Relaxed structures: In3Ga2BN6

Hydrostatic pressure was applied to In3Ga2BN6. The atoms and the lattice relaxed at each pressure.

In3Ga2BN6 (P3m1), at 2.5 GPa, relaxed in PBE (VASP):
{"group": "P3m1", "cell": {"a": 3.298, "c": 16.244}, "sites": [["B", "1a", 0, 0, 0.3545], ["Ga", "1c", "2/3", "1/3", 0.4838], ["Ga", "1c", "2/3", "1/3", 0.8298], ["In", "1a", 0, 0, 0.0028], ["In", "1a", 0, 0, 0.6573], ["In", "1c", "2/3", "1/3", 0.1897], ["N", "1a", 0, 0, 0.1338], ["N", "1a", 0, 0, 0.4457], ["N", "1a", 0, 0, 0.7902], ["N", "1c", "2/3", "1/3", 0.3231], ["N", "1c", "2/3", "1/3", 0.6017], ["N", "1c", "2/3", "1/3", 0.9476]]}

In3Ga2BN6 (P3m1), at 5 GPa, relaxed in PBE (VASP):
{"group": "P3m1", "cell": {"a": 3.277, "c": 16.194}, "sites": [["B", "1a", 0, 0, 0.3543], ["Ga", "1c", "2/3", "1/3", 0.4839], ["Ga", "1c", "2/3", "1/3", 0.8297], ["In", "1a", 0, 0, 0.0031], ["In", "1a", 0, 0, 0.6575], ["In", "1c", "2/3", "1/3", 0.19], ["N", "1a", 0, 0, 0.1337], ["N", "1a", 0, 0, 0.4456], ["N", "1a", 0, 0, 0.7902], ["N", "1c", "2/3", "1/3", 0.3231], ["N", "1c", "2/3", "1/3", 0.6016], ["N", "1c", "2/3", "1/3", 0.9474]]}

In3Ga2BN6 (P3m1), at 7.5 GPa, relaxed in PBE (VASP):
{"group": "P3m1", "cell": {"a": 3.257, "c": 16.15}, "sites": [["B", "1a", 0, 0, 0.354], ["Ga", "1c", "2/3", "1/3", 0.484], ["Ga", "1c", "2/3", "1/3", 0.8297], ["In", "1a", 0, 0, 0.0033], ["In", "1a", 0, 0, 0.6578], ["In", "1c", "2/3", "1/3", 0.1903], ["N", "1a", 0, 0, 0.1335], ["N", "1a", 0, 0, 0.4455], ["N", "1a", 0, 0, 0.7902], ["N", "1c", "2/3", "1/3", 0.3231], ["N", "1c", "2/3", "1/3", 0.6014], ["N", "1c", "2/3", "1/3", 0.9472]]}
